Relaxed structures: Sc2RhGa8

In Sc2RhGa8, one Sc atom in 6 was replaced by Y, Hf or Ta. All runs used one cell of 33 atoms, in which the atoms and the lattice relaxed.

Sc2RhGa8 (Cmmm), relaxed in r2SCAN:
{"group": "Cmmm", "cell": {"a": 5.841, "b": 5.888, "c": 10.757}, "sites": [["Ga", "4f", 0.25, 0.25, 0.5], ["Ga", "4l", 0, 0.5, 0.3075], ["Ga", "8m", 0.25, 0.25, 0.1295], ["Rh", "2a", 0, 0, 0], ["Sc", "4k", 0, 0, 0.3135]]}

Sc2RhGa8 (Cmmm), relaxed in PBEsol:
{"group": "Cmmm", "cell": {"a": 5.811, "b": 5.853, "c": 10.704}, "sites": [["Ga", "4f", 0.25, 0.25, 0.5], ["Ga", "4l", 0, 0.5, 0.3095], ["Ga", "8m", 0.25, 0.25, 0.1304], ["Rh", "2a", 0, 0, 0], ["Sc", "4k", 0, 0, 0.3135]]}

Y substituting for Sc in Sc2RhGa8 (Cmmm), 1 in 6, relaxed in r2SCAN:
{"group": "Cmm2", "cell": {"a": 5.923, "b": 17.621, "c": 10.802}, "sites": [["Ga", "2b", 0, 0.5, 0.3053], ["Ga", "2b", 0, 0.5, 0.6945], ["Ga", "4c", 0.25, 0.25, 0.1282], ["Ga", "4c", 0.25, 0.25, 0.4996], ["Ga", "4c", 0.25, 0.25, 0.8695], ["Ga", "4e", 0, 0.1666, 0.6922], ["Ga", "4e", 0, 0.1703, 0.3068], ["Ga", "8f", 0.2449, 0.4142, 0.5053], ["Ga", "8f", 0.2487, 0.415, 0.1255], ["Ga", "8f", 0.2492, 0.0831, 0.8708], ["Rh", "2a", 0, 0, 0.0007], ["Rh", "4e", 0, 0.3323, 0.9972], ["Sc", "2a", 0, 0, 0.6864], ["Sc", "4e", 0, 0.3322, 0.6894], ["Sc", "4e", 0, 0.3351, 0.3126], ["Y", "2a", 0, 0, 0.3158]]}

Y substituting for Sc in Sc2RhGa8 (Cmmm), 1 in 6, relaxed in PBEsol:
{"group": "Cmm2", "cell": {"a": 5.888, "b": 17.522, "c": 10.749}, "sites": [["Ga", "2b", 0, 0.5, 0.3078], ["Ga", "2b", 0, 0.5, 0.6925], ["Ga", "4c", 0.25, 0.25, 0.1292], ["Ga", "4c", 0.25, 0.25, 0.4998], ["Ga", "4c", 0.25, 0.25, 0.8685], ["Ga", "4e", 0, 0.1666, 0.6904], ["Ga", "4e", 0, 0.1699, 0.309], ["Ga", "8f", 0.2453, 0.4144, 0.5048], ["Ga", "8f", 0.2486, 0.4151, 0.1266], ["Ga", "8f", 0.2493, 0.0831, 0.8699], ["Rh", "2a", 0, 0, 0.0004], ["Rh", "4e", 0, 0.3323, 0.9974], ["Sc", "2a", 0, 0, 0.6865], ["Sc", "4e", 0, 0.3324, 0.6891], ["Sc", "4e", 0, 0.3349, 0.3126], ["Y", "2a", 0, 0, 0.3156]]}

Hf substituting for Sc in Sc2RhGa8 (Cmmm), 1 in 6, relaxed in r2SCAN:
{"group": "Cmm2", "cell": {"a": 5.876, "b": 17.558, "c": 10.735}, "sites": [["Ga", "2b", 0, 0.5, 0.3089], ["Ga", "2b", 0, 0.5, 0.6914], ["Ga", "4c", 0.25, 0.25, 0.1291], ["Ga", "4c", 0.25, 0.25, 0.5001], ["Ga", "4c", 0.25, 0.25, 0.8706], ["Ga", "4e", 0, 0.1665, 0.6928], ["Ga", "4e", 0, 0.1669, 0.3079], ["Ga", "8f", 0.2485, 0.4168, 0.1295], ["Ga", "8f", 0.2498, 0.417, 0.8699], ["Ga", "8f", 0.25, 0.417, 0.5001], ["Hf", "2a", 0, 0, 0.3136], ["Rh", "2a", 0, 0, 0.0014], ["Rh", "4e", 0, 0.3338, 0.0001], ["Sc", "2a", 0, 0, 0.6869], ["Sc", "4e", 0, 0.3327, 0.3139], ["Sc", "4e", 0, 0.3335, 0.6854]]}

Hf substituting for Sc in Sc2RhGa8 (Cmmm), 1 in 6, relaxed in PBEsol:
{"group": "Cmm2", "cell": {"a": 5.849, "b": 17.475, "c": 10.683}, "sites": [["Ga", "2b", 0, 0.5, 0.3111], ["Ga", "2b", 0, 0.5, 0.6891], ["Ga", "4c", 0.25, 0.25, 0.1299], ["Ga", "4c", 0.25, 0.25, 0.5001], ["Ga", "4c", 0.25, 0.25, 0.8697], ["Ga", "4e", 0, 0.1666, 0.6905], ["Ga", "4e", 0, 0.167, 0.3101], ["Ga", "8f", 0.2486, 0.4167, 0.1303], ["Ga", "8f", 0.2499, 0.417, 0.8691], ["Ga", "8f", 0.2499, 0.4168, 0.5002], ["Hf", "2a", 0, 0, 0.3137], ["Rh", "2a", 0, 0, 0.0013], ["Rh", "4e", 0, 0.3338, 0], ["Sc", "2a", 0, 0, 0.6868], ["Sc", "4e", 0, 0.3327, 0.3137], ["Sc", "4e", 0, 0.3335, 0.6856]]}

Ta substituting for Sc in Sc2RhGa8 (Cmmm), 1 in 6, relaxed in r2SCAN:
{"group": "Cmm2", "cell": {"a": 5.867, "b": 17.58, "c": 10.666}, "sites": [["Ga", "2b", 0, 0.5, 0.3105], ["Ga", "2b", 0, 0.5, 0.6889], ["Ga", "4c", 0.25, 0.25, 0.1292], ["Ga", "4c", 0.25, 0.25, 0.5006], ["Ga", "4c", 0.25, 0.25, 0.8716], ["Ga", "4e", 0, 0.165, 0.309], ["Ga", "4e", 0, 0.1664, 0.6929], ["Ga", "8f", 0.248, 0.4179, 0.1319], ["Ga", "8f", 0.2486, 0.0814, 0.4966], ["Ga", "8f", 0.2496, 0.4171, 0.8698], ["Rh", "2a", 0, 0, 0.0028], ["Rh", "4e", 0, 0.3346, 0.0017], ["Sc", "2a", 0, 0, 0.6864], ["Sc", "4e", 0, 0.3309, 0.3146], ["Sc", "4e", 0, 0.3339, 0.6836], ["Ta", "2a", 0, 0, 0.3117]]}

Ta substituting for Sc in Sc2RhGa8 (Cmmm), 1 in 6, relaxed in PBEsol:
{"group": "Cmm2", "cell": {"a": 5.843, "b": 17.494, "c": 10.611}, "sites": [["Ga", "2b", 0, 0.5, 0.3125], ["Ga", "2b", 0, 0.5, 0.687], ["Ga", "4c", 0.25, 0.25, 0.13], ["Ga", "4c", 0.25, 0.25, 0.5005], ["Ga", "4c", 0.25, 0.25, 0.8706], ["Ga", "4e", 0, 0.1652, 0.311], ["Ga", "4e", 0, 0.1664, 0.6906], ["Ga", "8f", 0.2482, 0.4177, 0.1327], ["Ga", "8f", 0.2486, 0.0818, 0.497], ["Ga", "8f", 0.2497, 0.4171, 0.8689], ["Rh", "2a", 0, 0, 0.0028], ["Rh", "4e", 0, 0.3346, 0.0016], ["Sc", "2a", 0, 0, 0.6864], ["Sc", "4e", 0, 0.3309, 0.3144], ["Sc", "4e", 0, 0.3337, 0.684], ["Ta", "2a", 0, 0, 0.3118]]}
